Computed properties of BaSrMn2O5 (Pmc21)

The starting structure is that of Sr2Mn2O5 (Pbam), with half of the Sr replaced by Ba in one ordered arrangement.

How was it computed?
The geometry is from PBE (VASP, 520 eV cutoff) under symmetry constraints. Single-point runs followed with the hybrid HSE06 (VASP).

Computing times, on virtual CPUs of a shared server
Method | k-points | One run
PBE (VASP) | 6×4×2 | 4.1 min on 8 CPUs
TPSS (VASP) | 6×4×2 | 30 min on 16 CPUs
HSE06 (VASP) | 3×2×1 | 5.2 min on 16 CPUs
One run is the wall time to compute the 18-atom cell from scratch, at fixed geometry with those k-points, plus any analysis of its bands, orbitals and charges, which differs between methods.

The HSE06 k-mesh misses a band edge, which was reached by a step of 0.10 eV along the PBE bands. The formation energy's elemental references include antiferromagnetic fcc Mn. The spins were started parallel.

Where are the atoms?
The crystal is orthorhombic (Pmc21). Its primitive cell in fractional coordinates:
a, b, c = 3.85, 5.704, 11.295 Å; α, β, γ = 90°, 90°, 90°
O 0.5 0.7342 0.4937
O 0.5 0.2658 0.9937
O 0.5 0.2575 0.7415
O 0.5 0.2552 0.2666
O 0.5 0.7448 0.7666
O 0.5 0.7425 0.2415
O 0 0.4658 0.6029
O 0 0.0335 0.3936
O 0 0.5342 0.1029
O 0 0.9665 0.8936
Mn 0.5 0.507 0.6283
Mn 0.5 0.9875 0.372
Mn 0.5 0.0125 0.872
Mn 0.5 0.493 0.1283
Sr 0 0.4842 0.8701
Sr 0 0.5158 0.3701
Ba 0 0.0189 0.1312
Ba 0 0.9811 0.6312

What is known of its stability?
In PBE an antiparallel order lies 8 meV per Mn atom lower and has a gap of 0.35 eV.

What does the calculation predict?
Property | Method and value
Band gap (eV) | PBE gives 0.03, HSE06 gives 1.41
Formation energy (eV/atom) | PBE gives −2.224
Spin moment per atom (μB) | PBE gives 0.89, HSE06 gives 0.89
Volume per atom (Å³) | PBE gives 13.78

The PBE gap is so narrow that the bands may be crossed or inverted.